Relaxed structures: Al2PAs

One point defect at a time was put into Al2PAs: Al-on-P antisite (site 2 of 4); As-on-P antisite (site 3 of 4); As-on-P antisite (site 4 of 4). The perfect cell has 48 atoms. Its lattice was held, and the atoms relaxed.

A neutral Al-on-P antisite (site 2 of 4) in Al2PAs (R3m), 48-atom cell, spin-polarized, relaxed in r2SCAN (VASP):
48
Lattice="0 -6.8255 0 5.9111 -3.4128 0 1.9704 1.1376 25.748" pbc="T T T"
As 5.912 -7.965 0.719
As 3.94 -4.549 0.719
As 1.97 -1.138 0.719
Al 5.912 -7.966 3.166
Al 3.939 -4.548 3.166
Al 1.972 -1.136 3.166
As 1.971 -5.688 4.014
As 5.911 -5.688 4.001
As 3.941 -2.275 4.014
Al 5.912 -5.688 6.445
Al 1.971 -5.688 6.464
Al 3.941 -2.275 6.464
As 3.947 -6.822 7.302
As 1.965 -3.409 7.302
As 5.912 -3.419 7.302
Al 3.948 -6.821 9.753
Al 1.966 -3.409 9.754
Al 5.912 -3.419 9.754
P 5.912 -7.978 10.496
P 3.928 -4.542 10.496
P 1.985 -1.129 10.495
Al 5.912 -8.106 12.868
Al 3.817 -4.478 12.868
Al 2.095 -1.066 12.866
Al 5.913 -5.687 13.635
P 1.971 -5.688 13.685
P 3.941 -2.274 13.685
Al 1.969 -5.689 16.045
Al 3.94 -2.276 16.045
Al 5.909 -5.689 16.241
As 3.909 -6.844 16.947
As 1.999 -3.431 16.945
As 5.91 -3.379 16.945
Al 3.929 -6.832 19.398
Al 1.98 -3.419 19.397
Al 5.91 -3.401 19.397
P 5.91 -7.955 20.141
P 3.948 -4.555 20.141
P 1.962 -1.143 20.141
Al 5.911 -7.961 22.509
Al 3.942 -4.552 22.509
Al 1.967 -1.139 22.509
P 1.97 -5.688 23.254
P 5.911 -5.688 23.261
P 3.94 -2.275 23.254
Al 1.97 -5.688 25.62
Al 5.911 -5.688 25.625
Al 3.94 -2.275 25.62

A neutral Al-on-P antisite (site 2 of 4) in Al2PAs (R3m), 48-atom cell, spin-polarized, relaxed in PBEsol (VASP):
48
Lattice="0 -6.8272 0 5.9125 -3.4136 0 1.9708 1.1379 25.7556" pbc="T T T"
As 5.914 -7.967 0.716
As 3.941 -4.55 0.716
As 1.97 -1.138 0.716
Al 5.914 -7.968 3.165
Al 3.939 -4.549 3.165
Al 1.973 -1.136 3.165
As 1.972 -5.689 4.018
As 5.913 -5.689 4.002
As 3.942 -2.275 4.018
Al 5.913 -5.689 6.448
Al 1.972 -5.689 6.469
Al 3.942 -2.275 6.469
As 3.949 -6.823 7.311
As 1.965 -3.41 7.311
As 5.913 -3.42 7.311
Al 3.95 -6.823 9.765
Al 1.966 -3.409 9.765
Al 5.914 -3.42 9.765
P 5.914 -7.979 10.502
P 3.93 -4.543 10.502
P 1.986 -1.129 10.5
Al 5.914 -8.108 12.873
Al 3.819 -4.479 12.873
Al 2.095 -1.066 12.871
Al 5.914 -5.688 13.649
P 1.972 -5.689 13.687
P 3.942 -2.275 13.687
Al 1.97 -5.69 16.047
Al 3.94 -2.276 16.047
Al 5.91 -5.691 16.235
As 3.909 -6.846 16.953
As 2 -3.432 16.952
As 5.911 -3.379 16.952
Al 3.929 -6.834 19.407
Al 1.981 -3.421 19.406
Al 5.911 -3.401 19.406
P 5.912 -7.956 20.146
P 3.95 -4.557 20.146
P 1.961 -1.144 20.145
Al 5.912 -7.962 22.514
Al 3.944 -4.553 22.514
Al 1.967 -1.14 22.513
P 1.97 -5.69 23.253
P 5.912 -5.69 23.262
P 3.941 -2.276 23.253
Al 1.971 -5.69 25.619
Al 5.913 -5.689 25.626
Al 3.941 -2.276 25.619

A neutral As-on-P antisite (site 3 of 4) in Al2PAs (R3m), 48-atom cell, relaxed in r2SCAN (VASP):
48
Lattice="0 -6.8255 0 5.9111 -3.4128 0 1.9704 1.1376 25.748" pbc="T T T"
As 5.908 -7.965 0.736
As 3.941 -4.546 0.737
As 1.974 -1.14 0.737
Al 5.91 -7.964 3.185
Al 3.941 -4.549 3.186
Al 1.971 -1.138 3.186
As 1.97 -5.688 4.034
As 5.911 -5.688 4.034
As 3.941 -2.275 4.037
Al 1.97 -5.688 6.484
Al 5.911 -5.688 6.484
Al 3.941 -2.275 6.486
As 3.94 -6.825 7.334
As 1.97 -3.413 7.334
As 5.911 -3.413 7.334
Al 3.94 -6.825 9.785
Al 1.971 -3.413 9.785
Al 5.911 -3.413 9.785
P 5.911 -7.963 10.534
P 3.941 -4.55 10.538
P 1.97 -1.138 10.538
Al 5.911 -7.963 12.903
Al 3.941 -4.55 12.908
Al 1.97 -1.138 12.908
P 1.968 -5.687 13.66
P 5.911 -5.69 13.66
P 3.943 -2.274 13.66
Al 1.968 -5.687 16.027
Al 5.911 -5.69 16.027
Al 3.943 -2.274 16.027
As 3.935 -6.822 16.88
As 1.976 -3.409 16.88
As 5.911 -3.419 16.88
Al 3.894 -6.798 19.33
Al 5.911 -3.467 19.33
Al 2.017 -3.386 19.33
As 5.911 -7.963 20.108
P 3.941 -4.55 20.116
P 1.97 -1.138 20.116
Al 5.911 -7.963 22.545
Al 3.941 -4.55 22.494
Al 1.97 -1.138 22.494
P 1.977 -5.692 23.264
P 5.911 -5.68 23.264
P 3.934 -2.279 23.264
Al 1.976 -5.691 25.632
Al 5.911 -5.682 25.632
Al 3.936 -2.278 25.632

A neutral As-on-P antisite (site 3 of 4) in Al2PAs (R3m), 48-atom cell, relaxed in PBEsol (VASP):
48
Lattice="0 -6.8272 0 5.9125 -3.4136 0 1.9708 1.1379 25.7556" pbc="T T T"
As 5.908 -7.968 0.732
As 3.942 -4.546 0.733
As 1.975 -1.14 0.733
Al 5.911 -7.966 3.183
Al 3.942 -4.55 3.183
Al 1.972 -1.139 3.183
As 1.971 -5.689 4.036
As 5.913 -5.689 4.036
As 3.942 -2.276 4.04
Al 1.971 -5.689 6.488
Al 5.912 -5.69 6.488
Al 3.942 -2.276 6.491
As 3.941 -6.826 7.344
As 1.971 -3.414 7.344
As 5.913 -3.414 7.344
Al 3.941 -6.827 9.797
Al 1.971 -3.413 9.797
Al 5.913 -3.414 9.797
P 5.912 -7.965 10.54
P 3.942 -4.551 10.545
P 1.971 -1.138 10.545
Al 5.912 -7.965 12.909
Al 3.942 -4.551 12.915
Al 1.971 -1.138 12.915
P 1.968 -5.688 13.662
P 5.913 -5.692 13.662
P 3.944 -2.274 13.662
Al 1.969 -5.688 16.029
Al 5.913 -5.692 16.029
Al 3.944 -2.274 16.029
As 3.936 -6.824 16.886
As 1.977 -3.41 16.886
As 5.913 -3.42 16.886
Al 3.892 -6.799 19.338
Al 5.913 -3.471 19.338
Al 2.02 -3.385 19.338
As 5.913 -7.965 20.112
P 3.942 -4.551 20.121
P 1.971 -1.138 20.121
Al 3.942 -4.551 22.498
Al 1.971 -1.138 22.498
Al 5.913 -7.965 22.552
P 1.979 -5.694 23.264
P 5.913 -5.68 23.264
P 3.934 -2.28 23.264
Al 1.977 -5.693 25.631
Al 5.913 -5.682 25.631
Al 3.936 -2.279 25.631

A neutral As-on-P antisite (site 4 of 4) in Al2PAs (R3m), 48-atom cell, relaxed in r2SCAN (VASP):
48
Lattice="0 -6.8255 0 5.9111 -3.4128 0 1.9704 1.1376 25.748" pbc="T T T"
As 5.921 -7.969 0.743
As 3.941 -4.539 0.743
As 1.961 -1.143 0.743
Al 5.917 -7.966 3.192
Al 3.941 -4.544 3.192
Al 1.965 -1.141 3.192
As 1.974 -5.69 4.042
As 5.907 -5.69 4.042
As 3.941 -2.271 4.042
Al 1.971 -5.689 6.491
Al 5.91 -5.689 6.491
Al 3.941 -2.274 6.491
As 3.941 -6.825 7.343
As 1.97 -3.413 7.34
As 5.911 -3.413 7.34
Al 3.941 -6.825 9.794
Al 1.97 -3.413 9.792
Al 5.911 -3.413 9.792
P 5.911 -7.964 10.544
P 3.94 -4.55 10.544
P 1.97 -1.138 10.544
Al 5.911 -7.964 12.914
Al 3.94 -4.55 12.914
Al 1.971 -1.137 12.914
P 1.97 -5.688 13.67
P 5.911 -5.688 13.665
P 3.941 -2.275 13.67
Al 1.97 -5.688 16.037
Al 5.911 -5.688 16.031
Al 3.941 -2.275 16.037
As 3.943 -6.824 16.888
As 1.968 -3.411 16.888
As 5.911 -3.415 16.888
Al 3.943 -6.824 19.339
Al 1.968 -3.412 19.339
Al 5.911 -3.415 19.339
P 5.911 -7.97 20.09
P 3.935 -4.547 20.09
P 1.977 -1.134 20.09
Al 5.911 -8.015 22.459
Al 3.895 -4.524 22.459
Al 2.016 -1.112 22.459
P 1.97 -5.688 23.244
As 5.911 -5.688 23.243
P 3.941 -2.275 23.244
Al 1.97 -5.688 25.619
Al 3.941 -2.275 25.619
Al 5.911 -5.688 25.679

A neutral As-on-P antisite (site 4 of 4) in Al2PAs (R3m), 48-atom cell, relaxed in PBEsol (VASP):
48
Lattice="0 -6.8272 0 5.9125 -3.4136 0 1.9708 1.1379 25.7556" pbc="T T T"
As 5.923 -7.971 0.74
As 3.942 -4.539 0.74
As 1.96 -1.144 0.74
Al 5.919 -7.969 3.191
Al 3.942 -4.544 3.191
Al 1.964 -1.142 3.191
As 1.975 -5.692 4.045
As 5.908 -5.692 4.045
As 3.942 -2.27 4.045
Al 1.972 -5.69 6.497
Al 5.911 -5.69 6.496
Al 3.942 -2.274 6.497
As 1.971 -3.414 7.35
As 5.912 -3.414 7.35
As 3.942 -6.827 7.354
Al 3.942 -6.827 9.806
Al 1.971 -3.414 9.803
Al 5.913 -3.414 9.803
P 5.913 -7.966 10.551
P 3.941 -4.551 10.551
P 1.971 -1.138 10.551
Al 5.913 -7.966 12.921
Al 3.941 -4.551 12.921
Al 1.971 -1.138 12.921
P 1.971 -5.689 13.671
P 5.912 -5.689 13.666
P 3.942 -2.276 13.671
Al 1.971 -5.689 16.039
Al 5.912 -5.689 16.032
Al 3.942 -2.276 16.039
As 3.944 -6.826 16.894
As 1.968 -3.412 16.894
As 5.913 -3.417 16.894
Al 3.944 -6.826 19.346
Al 1.969 -3.412 19.346
Al 5.913 -3.416 19.346
P 5.913 -7.972 20.092
P 3.935 -4.548 20.092
P 1.977 -1.134 20.092
Al 5.913 -8.02 22.461
Al 3.894 -4.524 22.461
Al 2.018 -1.11 22.461
P 1.971 -5.689 23.245
As 5.913 -5.689 23.244
P 3.942 -2.276 23.245
Al 1.971 -5.689 25.618
Al 3.942 -2.276 25.618
Al 5.913 -5.689 25.682
